Relaxed structures: Ti4V2C3N3

One point defect at a time was put into Ti4V2C3N3: Ti vacancy (site 2 of 4); V vacancy (next to 5 C and 1 N). The perfect cell has 48 atoms. Its lattice was held, and the atoms relaxed.

Ti4V2C3N3 (P4mm), relaxed in r2SCAN:
{"group": "P4mm", "cell": {"a": 2.972, "c": 12.788}, "sites": [["C", "1a", 0, 0, 0.1664], ["C", "1a", 0, 0, 0.8324], ["C", "1b", 0.5, 0.5, 0.6661], ["N", "1a", 0, 0, 0.499], ["N", "1b", 0.5, 0.5, 0.0015], ["N", "1b", 0.5, 0.5, 0.3339], ["Ti", "1a", 0, 0, 0.0009], ["Ti", "1a", 0, 0, 0.3288], ["Ti", "1b", 0.5, 0.5, 0.5034], ["Ti", "1b", 0.5, 0.5, 0.8307], ["V", "1a", 0, 0, 0.6685], ["V", "1b", 0.5, 0.5, 0.1684]]}

Ti4V2C3N3 (P4mm), relaxed in r2SCAN+D3(BJ)-ATM:
{"group": "P4mm", "cell": {"a": 2.966, "c": 12.753}, "sites": [["C", "1a", 0, 0, 0.6661], ["C", "1b", 0.5, 0.5, 0.1663], ["C", "1b", 0.5, 0.5, 0.8324], ["N", "1a", 0, 0, 0.0016], ["N", "1a", 0, 0, 0.3339], ["N", "1b", 0.5, 0.5, 0.499], ["Ti", "1a", 0, 0, 0.5033], ["Ti", "1a", 0, 0, 0.8308], ["Ti", "1b", 0.5, 0.5, 0.0009], ["Ti", "1b", 0.5, 0.5, 0.3289], ["V", "1a", 0, 0, 0.1684], ["V", "1b", 0.5, 0.5, 0.6685]]}

A neutral Ti vacancy (site 2 of 4) in Ti4V2C3N3 (P4mm), 48-atom cell, relaxed in r2SCAN:
{"group": "I4mm", "cell": {"a": 5.945, "c": 25.575}, "sites": [["C", "2a", 0, 0, 0.4163], ["C", "2a", 0, 0, 0.9175], ["C", "4b", 0, 0.5, 0.416], ["C", "8c", 0.2494, 0.2494, 0.335], ["C", "8c", 0.2498, 0.2498, 0.1674], ["N", "2a", 0, 0, 0.084], ["N", "2a", 0, 0, 0.25], ["N", "2a", 0, 0, 0.5828], ["N", "2a", 0, 0, 0.7455], ["N", "4b", 0, 0.5, 0.0835], ["N", "4b", 0, 0.5, 0.2495], ["N", "8c", 0.2499, 0.2499, 0.0005], ["Ti", "2a", 0, 0, 0.3335], ["Ti", "2a", 0, 0, 0.4969], ["Ti", "2a", 0, 0, 0.9996], ["Ti", "4b", 0, 0.5, 0.3343], ["Ti", "4b", 0, 0.5, 0.4979], ["Ti", "8c", 0.2461, 0.2461, 0.7525], ["Ti", "8c", 0.2499, 0.2499, 0.5856], ["V", "2a", 0, 0, 0.167], ["V", "2a", 0, 0, 0.6661], ["V", "4b", 0, 0.5, 0.1663], ["V", "8c", 0.2456, 0.2456, 0.9119]]}

A neutral Ti vacancy (site 2 of 4) in Ti4V2C3N3 (P4mm), 48-atom cell, relaxed in PBEsol:
{"group": "I4mm", "cell": {"a": 5.91, "c": 25.332}, "sites": [["C", "2a", 0, 0, 0.4161], ["C", "2a", 0, 0, 0.9165], ["C", "4b", 0, 0.5, 0.4161], ["C", "8c", 0.2494, 0.2494, 0.8351], ["C", "8c", 0.2498, 0.2498, 0.1674], ["N", "2a", 0, 0, 0.084], ["N", "2a", 0, 0, 0.2498], ["N", "2a", 0, 0, 0.5828], ["N", "2a", 0, 0, 0.7456], ["N", "4b", 0, 0.5, 0.0837], ["N", "4b", 0, 0.5, 0.2493], ["N", "8c", 0.2498, 0.2498, 0.0002], ["Ti", "2a", 0, 0, 0.3334], ["Ti", "2a", 0, 0, 0.4976], ["Ti", "2a", 0, 0, 0.9999], ["Ti", "4b", 0, 0.5, 0.334], ["Ti", "4b", 0, 0.5, 0.4987], ["Ti", "8c", 0.2462, 0.2462, 0.7522], ["Ti", "8c", 0.25, 0.25, 0.0849], ["V", "2a", 0, 0, 0.167], ["V", "2a", 0, 0, 0.6657], ["V", "4b", 0, 0.5, 0.1664], ["V", "8c", 0.246, 0.246, 0.913]]}

A neutral Ti vacancy (site 2 of 4) in Ti4V2C3N3 (P4mm), 48-atom cell, relaxed in r2SCAN+D3(BJ)-ATM:
{"group": "I4mm", "cell": {"a": 5.932, "c": 25.507}, "sites": [["C", "2a", 0, 0, 0.4163], ["C", "2a", 0, 0, 0.9173], ["C", "4b", 0, 0.5, 0.416], ["C", "8c", 0.2497, 0.2497, 0.335], ["C", "8c", 0.2498, 0.2498, 0.1674], ["N", "2a", 0, 0, 0.0839], ["N", "2a", 0, 0, 0.25], ["N", "2a", 0, 0, 0.5828], ["N", "2a", 0, 0, 0.7456], ["N", "4b", 0, 0.5, 0.0835], ["N", "4b", 0, 0.5, 0.2495], ["N", "8c", 0.2499, 0.2499, 0.0005], ["Ti", "2a", 0, 0, 0.3335], ["Ti", "2a", 0, 0, 0.497], ["Ti", "2a", 0, 0, 0.9995], ["Ti", "4b", 0, 0.5, 0.3342], ["Ti", "4b", 0, 0.5, 0.498], ["Ti", "8c", 0.246, 0.246, 0.7525], ["Ti", "8c", 0.25, 0.25, 0.5855], ["V", "2a", 0, 0, 0.167], ["V", "2a", 0, 0, 0.6661], ["V", "4b", 0, 0.5, 0.1663], ["V", "8c", 0.2456, 0.2456, 0.9121]]}

A neutral V vacancy (next to 5 C and 1 N) in Ti4V2C3N3 (P4mm), 48-atom cell, relaxed in r2SCAN:
{"group": "I4mm", "cell": {"a": 5.945, "c": 25.575}, "sites": [["C", "2a", 0, 0, 0.085], ["C", "2a", 0, 0, 0.416], ["C", "2a", 0, 0, 0.5802], ["C", "2a", 0, 0, 0.9174], ["C", "4b", 0, 0.5, 0.0842], ["C", "4b", 0, 0.5, 0.4169], ["C", "8c", 0.2443, 0.2443, 0.1675], ["N", "2a", 0, 0, 0.25], ["N", "2a", 0, 0, 0.7542], ["N", "4b", 0, 0.5, 0.2498], ["N", "8c", 0.2496, 0.2496, 0.9993], ["N", "8c", 0.2497, 0.2497, 0.3335], ["Ti", "2a", 0, 0, 0], ["Ti", "2a", 0, 0, 0.3348], ["Ti", "2a", 0, 0, 0.4985], ["Ti", "2a", 0, 0, 0.8359], ["Ti", "4b", 0, 0.5, 0.0005], ["Ti", "4b", 0, 0.5, 0.3355], ["Ti", "8c", 0.246, 0.246, 0.5855], ["Ti", "8c", 0.247, 0.247, 0.746], ["V", "2a", 0, 0, 0.1641], ["V", "4b", 0, 0.5, 0.1662], ["V", "8c", 0.2489, 0.2489, 0.9162]]}

A neutral V vacancy (next to 5 C and 1 N) in Ti4V2C3N3 (P4mm), 48-atom cell, relaxed in PBEsol:
{"group": "I4mm", "cell": {"a": 5.91, "c": 25.332}, "sites": [["C", "2a", 0, 0, 0.0849], ["C", "2a", 0, 0, 0.416], ["C", "2a", 0, 0, 0.581], ["C", "2a", 0, 0, 0.9175], ["C", "4b", 0, 0.5, 0.0844], ["C", "4b", 0, 0.5, 0.4169], ["C", "8c", 0.2458, 0.2458, 0.1673], ["N", "2a", 0, 0, 0.2496], ["N", "2a", 0, 0, 0.7535], ["N", "4b", 0, 0.5, 0.2497], ["N", "8c", 0.2498, 0.2498, 0.9991], ["N", "8c", 0.2499, 0.2499, 0.3335], ["Ti", "2a", 0, 0, 0.0004], ["Ti", "2a", 0, 0, 0.3339], ["Ti", "2a", 0, 0, 0.4986], ["Ti", "2a", 0, 0, 0.8356], ["Ti", "4b", 0, 0.5, 0.0005], ["Ti", "4b", 0, 0.5, 0.3348], ["Ti", "8c", 0.2468, 0.2468, 0.585], ["Ti", "8c", 0.247, 0.247, 0.747], ["V", "2a", 0, 0, 0.1651], ["V", "4b", 0, 0.5, 0.1665], ["V", "8c", 0.2489, 0.2489, 0.9161]]}

A neutral V vacancy (next to 5 C and 1 N) in Ti4V2C3N3 (P4mm), 48-atom cell, relaxed in r2SCAN+D3(BJ)-ATM:
{"group": "I4mm", "cell": {"a": 5.932, "c": 25.507}, "sites": [["C", "2a", 0, 0, 0.085], ["C", "2a", 0, 0, 0.416], ["C", "2a", 0, 0, 0.5803], ["C", "2a", 0, 0, 0.9175], ["C", "4b", 0, 0.5, 0.0842], ["C", "4b", 0, 0.5, 0.4169], ["C", "8c", 0.2446, 0.2446, 0.1674], ["N", "2a", 0, 0, 0.25], ["N", "2a", 0, 0, 0.7541], ["N", "4b", 0, 0.5, 0.2498], ["N", "8c", 0.2496, 0.2496, 0.9993], ["N", "8c", 0.2498, 0.2498, 0.3334], ["Ti", "2a", 0, 0, 0], ["Ti", "2a", 0, 0, 0.3347], ["Ti", "2a", 0, 0, 0.4985], ["Ti", "2a", 0, 0, 0.8359], ["Ti", "4b", 0, 0.5, 0.0005], ["Ti", "4b", 0, 0.5, 0.3354], ["Ti", "8c", 0.246, 0.246, 0.5855], ["Ti", "8c", 0.247, 0.247, 0.7461], ["V", "2a", 0, 0, 0.1641], ["V", "4b", 0, 0.5, 0.1662], ["V", "8c", 0.249, 0.249, 0.9162]]}
